Orthorhombic Y3AsS2 from first principles

The starting structure is a calculated one from the Alexandria database (agm005643069).

Method
The geometry is from r2SCAN (our DFT code, 500 eV cutoff) under symmetry constraints. Values from PBEsol (our DFT code) and the machine-learned potential SevenNet-l3i5 follow a separate relaxation.

Computing times, on virtual CPUs of a shared AMD EPYC server
Method | k-points | One run
r2SCAN (our DFT code) | 10×10×10 | 79 s on 1 CPU
r2SCAN (GPAW) | 10×10×10 | not given
PBEsol (our DFT code) | 10×10×10 | 55 s on 1 CPU
mBEEF (VASP) | 10×10×10 | not given
r2SCAN+rVV10 (our DFT code) | 10×10×10 | 36 s on 1 CPU
HSE06 (our DFT code) | 10×10×10 | 73 s on 16 CPUs
HSEsol (our DFT code) | 10×10×10 | 59 s on 16 CPUs
SevenNet-l3i5 | n/a | under 1 s on 1 CPU
One run is the wall time to compute the 6-atom cell from scratch, at fixed geometry with those k-points, plus any analysis of its bands, orbitals and charges, which differs between methods.

The formation energy's elemental references include the S8 molecule. The density of states is a broadened average over interpolated bands, and can be 20% or more from the value at the Fermi level itself.

Structure
The crystal is orthorhombic (Immm). Its primitive cell in extended XYZ format, in Å:
6
Lattice="-3.9893 0 0 0 5.6332 0 1.9946 -2.8166 -5.9606" pbc="T T T"
S 0 2.817 -3.976
S -1.995 0 -1.985
As 0 2.817 0
Y 0 0 0
Y -1.995 2.817 -1.999
Y 0 0 -3.962

Properties
Formation energy (eV/atom): r2SCAN gives −2.177, PBEsol gives −1.990, SevenNet-l3i5 gives −1.902
Volume per atom (Å³): r2SCAN gives 22.33, PBEsol gives 21.51, SevenNet-l3i5 gives 22.41
Bulk modulus (GPa): PBEsol gives 95, SevenNet-l3i5 gives 90
Density of states at E_F (states/eV per atom): r2SCAN gives 0.37, PBEsol gives 0.37
Shear modulus (GPa): PBEsol gives 56, SevenNet-l3i5 gives 40
Debye temperature from elasticity (K): PBEsol gives 389, SevenNet-l3i5 gives 332
Highest phonon at Γ (cm⁻¹): PBEsol gives 282, SevenNet-l3i5 gives 259

It has no band gap in r2SCAN, and the states at the Fermi level are mainly Y d. It has none in HSE06 or HSEsol either.

Stability
At 0 K, PBEsol finds no imaginary vibration at the zone centre.